Crystal record: Ba2SrSc2S6 (I4mm)

Ba2SrSc2S6 was derived from Ba3Y2S6 (I4/mmm; itself made from Ba3In2O6 by substitution) by replacing Y by Sc, then replacing 33.3% of the Ba by Sr in an ordered pattern.

Method
Structure relaxed by PBEsol in the program VASP. Also run on that structure: r2SCAN (Quantum ESPRESSO). Relaxed separately: the machine-learned potential PET-MAD-S 1.6.

Computing times, on virtual CPUs of a shared server
Method | k-points | One run
PBEsol (VASP) | 5×5×5 | not given
r2SCAN (Quantum ESPRESSO) | 5×5×5 | 2.6 min on 6 CPUs
PET-MAD-S 1.6 | n/a | under 1 s on 1 CPU
One run is the wall time to compute the 11-atom cell from scratch, at fixed geometry with those k-points, plus any analysis of its bands, orbitals and charges, which differs between methods.

The formation energy's elemental references include the S8 molecule.

Structure
The crystal is tetragonal (I4mm). Its primitive cell in fractional coordinates:
a, b, c = 4.882, 4.882, 12.659 Å; α, β, γ = 78.88°, 78.88°, 90°
S 0.203 0.203 0.5941
S 0.7993 0.7993 0.4014
S 0.5832 0.0832 0.8336
S 0.0832 0.5832 0.8336
S 0.4148 0.9148 0.1705
S 0.9148 0.4148 0.1705
Sc 0.1054 0.1054 0.7892
Sc 0.8953 0.8953 0.2094
Sr 0.3259 0.3259 0.3481
Ba 0.6759 0.6759 0.6482
Ba 0.4992 0.4992 0.0015

Properties
Property | Method and value
Band gap (eV) | PBEsol gives 0.96, r2SCAN gives 1.38
Formation energy (eV/atom) | PBEsol gives −2.023, PET-MAD-S 1.6 gives −2.343
Volume per atom (Å³) | PBEsol gives 26.39, PET-MAD-S 1.6 gives 27.25
Bulk modulus (GPa) | PET-MAD-S 1.6 gives 52
Harmonic-mean electron mass (m_e) | PBEsol gives 0.917

In PBEsol the gap is direct; the valence edge is mainly S p; the conduction edge is mainly Sc d and Ba d.

Stability
At 0 K, PET-MAD-S 1.6 finds it unstable, with imaginary vibration in a supercell of 44 atoms (down to 51i cm⁻¹).